Relaxed structures: YPd3N2I2

Biaxial strain was applied to YPd3N2I2 in the (001) plane. Positive strain is tensile. Indices refer to the conventional cell of the ordered crystal (Cc). The atoms and the rest of the lattice relaxed, so that the only stress is the imposed one.

YPd3N2I2 (Cc), -1.5% biaxial strain in the (001) plane, relaxed in PBE:
{"group": "Cc", "cell": {"a": 10.931, "b": 11.381, "c": 5.97, "beta": 100.85}, "sites": [["I", "4a", 0.2978, 0.1297, 0.2912], ["I", "4a", 0.4888, 0.4066, 0.2494], ["N", "4a", 0.0539, 0.3084, 0.2727], ["N", "4a", 0.1354, 0.4569, 0.7166], ["Pd", "4a", 0.0033, 0.143, 0.242], ["Pd", "4a", 0.0588, 0.4065, 0.9978], ["Pd", "4a", 0.4782, 0.155, 0.0377], ["Y", "4a", 0.2338, 0.3926, 0.4426]]}

YPd3N2I2 (Cc), -3% biaxial strain in the (001) plane, relaxed in PBE:
{"group": "Cc", "cell": {"a": 10.765, "b": 11.208, "c": 6.018, "beta": 100.09}, "sites": [["I", "4a", 0.0079, 0.0972, 0.2535], ["I", "4a", 0.2045, 0.376, 0.2007], ["N", "4a", 0.3626, 0.0439, 0.7833], ["N", "4a", 0.4479, 0.1903, 0.2273], ["Pd", "4a", 0.0259, 0.3469, 0.4638], ["Pd", "4a", 0.4401, 0.094, 0.5021], ["Pd", "4a", 0.4965, 0.3582, 0.26], ["Y", "4a", 0.2646, 0.1083, 0.0592]]}

YPd3N2I2 (Cc), -4.5% biaxial strain in the (001) plane, relaxed in PBE:
{"group": "Cc", "cell": {"a": 10.599, "b": 11.034, "c": 6.071, "beta": 99.18}, "sites": [["I", "4a", 0.0043, 0.1011, 0.2559], ["I", "4a", 0.2066, 0.3821, 0.1919], ["N", "4a", 0.3599, 0.0446, 0.7828], ["N", "4a", 0.4499, 0.1888, 0.2274], ["Pd", "4a", 0.0314, 0.3493, 0.4671], ["Pd", "4a", 0.4387, 0.0947, 0.5018], ["Pd", "4a", 0.4961, 0.3591, 0.2624], ["Y", "4a", 0.2632, 0.1092, 0.0608]]}

YPd3N2I2 (Cc), -4.5% biaxial strain in the (001) plane, other dimensions held, relaxed in PBE:
{"group": "Cc", "cell": {"a": 10.598, "b": 11.034, "c": 5.917, "beta": 101.07}, "sites": [["I", "4a", 0.0062, 0.104, 0.2577], ["I", "4a", 0.2094, 0.3854, 0.199], ["N", "4a", 0.354, 0.0408, 0.7754], ["N", "4a", 0.4508, 0.1898, 0.2291], ["Pd", "4a", 0.0382, 0.3506, 0.4766], ["Pd", "4a", 0.4365, 0.0937, 0.5059], ["Pd", "4a", 0.4941, 0.3613, 0.2579], ["Y", "4a", 0.2607, 0.1147, 0.0482]]}
